Relaxed structures: Y2Ir2O7

In Y2Ir2O7, a fraction x of the Y atoms was replaced by In. Every composition used one cell of 22 atoms with 4 of these sites, and the atoms and the lattice relaxed.

Y2Ir2O7 (Fd-3m), relaxed in PBEsol (our DFT code):
{"group": "Fd-3m", "origin": 2, "cell": {"a": 10.109}, "sites": [["Ir", "16d", 0, 0, 0.5], ["O", "8a", 0.125, 0.125, 0.125], ["O", "48f", 0.0871, 0.375, 0.875], ["Y", "16c", 0, 0, 0]]}

Y2Ir2O7 (Fd-3m), relaxed in r2SCAN-L (VASP):
{"group": "Fd-3m", "origin": 2, "cell": {"a": 10.2}, "sites": [["Ir", "16d", 0, 0, 0.5], ["O", "8a", 0.125, 0.125, 0.125], ["O", "48f", 0.0884, 0.375, 0.875], ["Y", "16c", 0, 0, 0]]}

Y2Ir2O7 (Fd-3m), relaxed in HSE06 (our DFT code):
{"group": "Fd-3m", "origin": 2, "cell": {"a": 10.119}, "sites": [["Ir", "16d", 0, 0, 0.5], ["O", "8a", 0.125, 0.125, 0.125], ["O", "48f", 0.0853, 0.375, 0.875], ["Y", "16c", 0, 0, 0]]}

Y3InIr4O14 (R-3m), relaxed in r2SCAN (our DFT code):
{"group": "R-3m", "cell": {"a": 7.204, "c": 17.264}, "sites": [["In", "3b", 0, 0, 0.5], ["Ir", "3a", 0, 0, 0], ["Ir", "9d", 0, 0.5, 0.5], ["O", "6c", 0, 0, 0.3765], ["O", "18h", 0.0465, 0.5232, 0.8577], ["O", "18h", 0.0486, 0.5243, 0.6129], ["Y", "9e", 0, 0.5, 0]]}

Y3InIr4O14 (R-3m), relaxed in HSE06 (our DFT code):
{"group": "R-3m", "cell": {"a": 7.186, "c": 17.143}, "sites": [["In", "3b", 0, 0, 0.5], ["Ir", "3a", 0, 0, 0], ["Ir", "9d", 0, 0.5, 0.5], ["O", "6c", 0, 0, 0.3763], ["O", "18h", 0.0464, 0.5232, 0.8568], ["O", "18h", 0.0493, 0.5246, 0.6126], ["Y", "9e", 0, 0.5, 0]]}

YInIr2O7 (Imma), relaxed in r2SCAN-L (VASP):
{"group": "Imma", "cell": {"a": 7.051, "b": 7.283, "c": 10.126}, "sites": [["In", "4d", 0.25, 0.25, 0.75], ["Ir", "4a", 0, 0, 0], ["Ir", "4c", 0.25, 0.25, 0.25], ["O", "4e", 0, 0.25, 0.3431], ["O", "4e", 0, 0.25, 0.6271], ["O", "4e", 0, 0.25, 0.9102], ["O", "16j", 0.2075, 0.0339, 0.1296], ["Y", "4b", 0, 0, 0.5]]}

YInIr2O7 (Imma), relaxed in HSE06 (our DFT code):
{"group": "Imma", "cell": {"a": 6.961, "b": 7.241, "c": 10.021}, "sites": [["In", "4d", 0.25, 0.25, 0.75], ["Ir", "4a", 0, 0, 0], ["Ir", "4c", 0.25, 0.25, 0.25], ["O", "4e", 0, 0.25, 0.3446], ["O", "4e", 0, 0.25, 0.628], ["O", "4e", 0, 0.25, 0.9107], ["O", "16j", 0.2017, 0.0355, 0.1308], ["Y", "4b", 0, 0, 0.5]]}

YIn3Ir4O14 (R-3m), spin-polarized, relaxed in r2SCAN (our DFT code) (doubtful):
{"group": "R-3m", "cell": {"a": 7.036, "c": 17.712}, "sites": [["In", "9d", 0, 0.5, 0.5], ["Ir", "3b", 0, 0, 0.5], ["Ir", "9e", 0, 0.5, 0], ["O", "6c", 0, 0, 0.1274], ["O", "18h", 0.0528, 0.5264, 0.1121], ["O", "18h", 0.0552, 0.5276, 0.3668], ["Y", "3a", 0, 0, 0]]}

YIn3Ir4O14 (R-3m), spin-polarized, relaxed in HSE06 (our DFT code) (doubtful):
{"group": "R-3m", "cell": {"a": 7.006, "c": 17.637}, "sites": [["In", "9d", 0, 0.5, 0.5], ["Ir", "3b", 0, 0, 0.5], ["Ir", "9e", 0, 0.5, 0], ["O", "6c", 0, 0, 0.1282], ["O", "18h", 0.0557, 0.5278, 0.3682], ["O", "18h", 0.0569, 0.5285, 0.1118], ["Y", "3a", 0, 0, 0]]}

In2Ir2O7 (Fd-3m), relaxed in r2SCAN-L (VASP):
{"group": "Fd-3m", "origin": 2, "cell": {"a": 10.079}, "sites": [["In", "16c", 0, 0, 0], ["Ir", "16d", 0, 0, 0.5], ["O", "8a", 0.125, 0.125, 0.125], ["O", "48f", 0.0884, 0.375, 0.875]]}
